Relaxed structures: W3Mo5N8

A uniaxial stress strained W3Mo5N8 along [001]. Positive strain is tensile. Indices refer to the conventional cell of the ordered crystal (Cm). On the hexagonal axes of the simpler crystal in which Mo and W aren't told apart, [001] is of the type <0001>. The atoms and the rest of the lattice relaxed, so that the only stress is the imposed one.

W3Mo5N8 (Cm), relaxed in r2SCAN+rVV10 (VASP):
{"group": "Cm", "cell": {"a": 9.962, "b": 5.739, "c": 5.659, "beta": 90.05}, "sites": [["Mo", "2a", 0.013, 0.5, 0.9894], ["Mo", "2a", 0.0141, 0, 0.4915], ["Mo", "2a", 0.4867, 0, 0.49], ["Mo", "4b", 0.2504, 0.273, 0.9909], ["N", "2a", 0.1665, 0, 0.7656], ["N", "2a", 0.1683, 0.5, 0.7151], ["N", "2a", 0.3322, 0, 0.219], ["N", "2a", 0.333, 0.5, 0.2672], ["N", "4b", 0.0842, 0.2485, 0.2397], ["N", "4b", 0.4165, 0.2519, 0.7406], ["W", "2a", 0.4851, 0.5, 0.9918], ["W", "4b", 0.2495, 0.2264, 0.491]]}

W3Mo5N8 (Cm), +0.5% uniaxial strain along [001], relaxed in PBE (VASP):
{"group": "Cm", "cell": {"a": 9.929, "b": 5.737, "c": 5.736, "beta": 90.08}, "sites": [["Mo", "2a", 0.0053, 0.5, 0.505], ["Mo", "2a", 0.4892, 0.5, 0.5113], ["Mo", "2a", 0.4962, 0, 0.0054], ["Mo", "4b", 0.247, 0.233, 0.0099], ["N", "2a", 0.1668, 0, 0.7386], ["N", "2a", 0.1675, 0.5, 0.7697], ["N", "2a", 0.3318, 0, 0.2734], ["N", "2a", 0.3335, 0.5, 0.2393], ["N", "4b", 0.0837, 0.2475, 0.263], ["N", "4b", 0.4158, 0.2508, 0.7636], ["W", "2a", 0.0108, 0, 0.0109], ["W", "4b", 0.2529, 0.2665, 0.5097]]}

W3Mo5N8 (Cm), +1% uniaxial strain along [001], relaxed in PBE (VASP):
{"group": "Cm", "cell": {"a": 9.918, "b": 5.726, "c": 5.765, "beta": 90.1}, "sites": [["Mo", "2a", 0.0104, 0, 0.4893], ["Mo", "2a", 0.4975, 0, 0.9964], ["Mo", "2a", 0.4984, 0, 0.4964], ["Mo", "4b", 0.2558, 0.2652, 0.9891], ["N", "2a", 0.167, 0, 0.7606], ["N", "2a", 0.1677, 0.5, 0.7323], ["N", "2a", 0.332, 0, 0.236], ["N", "2a", 0.3337, 0.5, 0.2613], ["N", "4b", 0.0842, 0.2496, 0.2333], ["N", "4b", 0.4165, 0.253, 0.7341], ["W", "2a", 0.4903, 0.5, 0.9898], ["W", "4b", 0.2451, 0.2354, 0.4895]]}

W3Mo5N8 (Cm), +1.5% uniaxial strain along [001], relaxed in PBE (VASP):
{"group": "Cm", "cell": {"a": 9.904, "b": 5.717, "c": 5.793, "beta": 90.1}, "sites": [["Mo", "2a", 0.0102, 0, 0.4889], ["Mo", "2a", 0.498, 0, 0.9971], ["Mo", "2a", 0.4981, 0, 0.497], ["Mo", "4b", 0.2553, 0.2649, 0.9889], ["N", "2a", 0.167, 0, 0.7601], ["N", "2a", 0.1677, 0.5, 0.7319], ["N", "2a", 0.3321, 0, 0.2357], ["N", "2a", 0.3337, 0.5, 0.2608], ["N", "4b", 0.0842, 0.2496, 0.2339], ["N", "4b", 0.4164, 0.253, 0.7346], ["W", "2a", 0.4906, 0.5, 0.9892], ["W", "4b", 0.2454, 0.2359, 0.4893]]}

W3Mo5N8 (Cm), +1.5% uniaxial strain along [001], relaxed in r2SCAN+rVV10 (VASP):
{"group": "Cm", "cell": {"a": 9.904, "b": 5.711, "c": 5.744, "beta": 90.05}, "sites": [["Mo", "2a", 0.0113, 0.5, 0.991], ["Mo", "2a", 0.0132, 0, 0.4901], ["Mo", "2a", 0.4881, 0, 0.4916], ["Mo", "4b", 0.2506, 0.2708, 0.9909], ["N", "2a", 0.1667, 0, 0.7639], ["N", "2a", 0.1685, 0.5, 0.7176], ["N", "2a", 0.332, 0, 0.2215], ["N", "2a", 0.3328, 0.5, 0.2653], ["N", "4b", 0.0843, 0.2488, 0.2395], ["N", "4b", 0.4163, 0.2521, 0.7401], ["W", "2a", 0.4863, 0.5, 0.9904], ["W", "4b", 0.2494, 0.229, 0.4909]]}

W3Mo5N8 (Cm), +1.5% uniaxial strain along [001], other dimensions held, relaxed in PBE (VASP):
{"group": "Cm", "cell": {"a": 9.947, "b": 5.747, "c": 5.793, "beta": 90.08}, "sites": [["Mo", "2a", 0.0017, 0.5, 0.0021], ["Mo", "2a", 0.0025, 0.5, 0.5022], ["Mo", "2a", 0.4892, 0.5, 0.5114], ["Mo", "4b", 0.2446, 0.2339, 0.0112], ["N", "2a", 0.1664, 0, 0.7387], ["N", "2a", 0.1679, 0.5, 0.7652], ["N", "2a", 0.3321, 0, 0.2695], ["N", "2a", 0.3331, 0.5, 0.2393], ["N", "4b", 0.0836, 0.2471, 0.2653], ["N", "4b", 0.4158, 0.2504, 0.766], ["W", "2a", 0.0101, 0, 0.0111], ["W", "4b", 0.2546, 0.2655, 0.5109]]}
